Crystal record: WNbSe2Te2 (P3m1)

WNbSe2Te2 was modelled from WMoSe2Te2 (P3m1; itself made from WTe2 by substitution) by replacing Mo by Nb.

Structure relaxed by rev-vdW-DF2 in the program VASP.

Computing times, on virtual CPUs of a shared server
Method | k-points | One run
rev-vdW-DF2 (VASP) | 12×12×3 | 2.7 min on 1 CPU
One run is the wall time to compute the 6-atom cell from scratch, at fixed geometry with those k-points, plus any analysis of its bands, orbitals and charges, which differs between methods.

The density of states is a broadened average over interpolated bands, and can be 20% or more from the value at the Fermi level itself.

The crystal is trigonal (P3m1). Its primitive cell in extended XYZ format, in Å:
6
Lattice="3.4883 0 0 -1.7441 3.0209 0 0 0 13.4106" pbc="T T T"
Se 1.744 1.007 1.69
Se 0 2.014 8.3
Nb 1.744 1.007 9.933
Te 0 2.014 11.872
Te 1.744 1.007 5.147
W 0 2.014 3.29

Formation energy (eV/atom): rev-vdW-DF2 gives −0.451
Volume per atom (Å³): rev-vdW-DF2 gives 23.55
Density of states at E_F (states/eV per atom): rev-vdW-DF2 gives 0.57

It has no band gap in rev-vdW-DF2.